Relaxed structures: In5Al3Sb8

One point defect at a time was put into In5Al3Sb8: Sb vacancy (site 5 of 8); Sb vacancy (site 8 of 8). The perfect cell has 32 atoms. Its lattice was held, and the atoms relaxed.

A neutral Sb vacancy (site 5 of 8) in In5Al3Sb8 (Pm), 32-atom cell, relaxed in r2SCAN:
31
Lattice="-7.8478 4.5333 -0.001 -7.8478 -4.5333 -0.001 5.2338 0 14.8093" pbc="T T T"
In -15.359 0 0.722
Sb -7.936 0 2.735
Sb -3.854 -2.314 2.757
Sb -3.854 2.314 2.757
In -6.702 -2.534 3.342
In -6.702 2.534 3.342
Al -10.43 0 3.707
Al -3.231 0 3.896
Sb -6.597 -2.313 6.282
Sb -6.597 2.313 6.282
Sb -10.526 0 6.385
Sb -2.675 0 6.465
In -9.163 -2.231 7.415
In -5.355 0 7.421
In 2.543 0 7.436
In -9.163 2.231 7.415
Sb -1.269 -2.269 10.279
Sb 2.642 0 10.288
Sb -1.269 2.269 10.279
Sb -5.199 0 10.376
Al 0.033 0 11.13
Al -3.859 -2.312 11.167
Al -7.837 0 11.17
Al -3.859 2.312 11.167
Sb -0.004 0 13.807
Sb -3.707 -2.478 13.873
Sb -7.749 0 13.874
Sb -3.707 2.478 13.873
In -6.372 -2.31 14.701
In -2.704 0 14.713
In -6.372 2.31 14.701

A neutral Sb vacancy (site 5 of 8) in In5Al3Sb8 (Pm), 32-atom cell, relaxed in PBEsol:
31
Lattice="-7.8063 4.5162 0.0044 -7.8063 -4.5162 0.0044 5.1959 0 14.7239" pbc="T T T"
In -15.257 0 0.812
Sb -3.842 -2.314 2.738
Sb -7.871 0 2.74
Sb -3.842 2.314 2.738
In -6.683 -2.554 3.293
In -6.683 2.554 3.293
Al -10.367 0 3.688
Al -3.21 0 3.867
Sb -6.563 -2.299 6.221
Sb -6.563 2.299 6.221
Sb -10.486 0 6.36
Sb -2.663 0 6.443
In -9.111 -2.219 7.375
In -5.334 0 7.387
In 2.505 0 7.391
In -9.111 2.219 7.375
Sb -1.271 -2.259 10.218
Sb 2.616 0 10.228
Sb -1.271 2.259 10.218
Sb -5.188 0 10.328
Al -3.85 -2.301 11.108
Al -7.814 0 11.119
Al 0.021 0 11.075
Al -3.85 2.301 11.108
Sb -0.029 0 13.745
Sb -3.671 -2.505 13.807
Sb -7.732 0 13.818
Sb -3.671 2.505 13.807
In -6.333 -2.302 14.619
In -2.727 0 14.645
In -6.333 2.302 14.619

A neutral Sb vacancy (site 8 of 8) in In5Al3Sb8 (Pm), 32-atom cell, relaxed in r2SCAN:
31
Lattice="-7.8478 4.5333 -0.001 -7.8478 -4.5333 -0.001 5.2338 0 14.8093" pbc="T T T"
In -4.451 2.267 0.165
Sb -7.991 -0.054 2.578
Sb -0.143 0.054 2.579
Sb -3.863 -2.267 2.829
Sb -3.867 2.267 2.909
In -6.666 2.267 3.606
In -6.599 -2.267 3.67
Al -10.442 0.028 3.677
Al -2.594 -0.028 3.678
Sb -10.418 -0.007 6.384
Sb -2.57 0.007 6.385
Sb -6.502 -2.267 6.504
Sb -6.517 2.267 6.52
In -9.127 -2.267 7.47
In -1.312 -2.267 7.474
In -13.008 0.015 7.496
In -5.16 -0.015 7.497
Sb -1.261 2.267 10.317
Sb -1.181 -2.267 10.352
Sb -5.109 -0.039 10.391
Sb 2.739 0.039 10.392
Al -7.744 -0.037 11.143
Al 0.104 0.037 11.144
Al -3.868 2.267 11.204
Al -3.742 -2.267 11.308
Sb -0.063 -0.115 13.81
Sb -7.911 0.115 13.809
Sb -3.715 2.267 13.846
In -2.91 -4.017 14.429
In -2.91 -0.517 14.429
In -6.346 2.267 14.785

A neutral Sb vacancy (site 8 of 8) in In5Al3Sb8 (Pm), 32-atom cell, relaxed in PBEsol:
31
Lattice="-7.8063 4.5162 0.0044 -7.8063 -4.5162 0.0044 5.1959 0 14.7239" pbc="T T T"
In -4.446 2.258 0.171
Sb -7.965 -0.059 2.487
Sb -0.159 0.059 2.482
Sb -3.858 -2.258 2.809
Sb -3.867 2.258 2.911
In -6.592 -2.258 3.618
Al -2.578 -0.028 3.647
In -6.665 2.258 3.57
Al -10.384 0.028 3.652
Sb -6.479 -2.258 6.445
Sb -10.365 -0.005 6.357
Sb -2.558 0.005 6.352
Sb -6.496 2.258 6.486
In -5.133 -4.494 7.487
In -1.312 -2.258 7.483
In -5.133 -0.022 7.487
In -1.273 2.258 7.457
Sb -1.175 -2.258 10.339
Sb -1.26 2.258 10.283
Sb -5.054 -0.078 10.365
Sb 2.752 0.078 10.36
Al -7.681 -0.037 11.088
Al 0.125 0.037 11.084
Al -3.872 2.258 11.144
Al -3.68 -2.258 11.47
Sb -0.082 -0.124 13.741
Sb -7.888 0.124 13.746
Sb -3.67 2.258 13.783
In -2.946 -3.977 14.234
In -2.946 -0.539 14.234
In -6.304 2.258 14.698
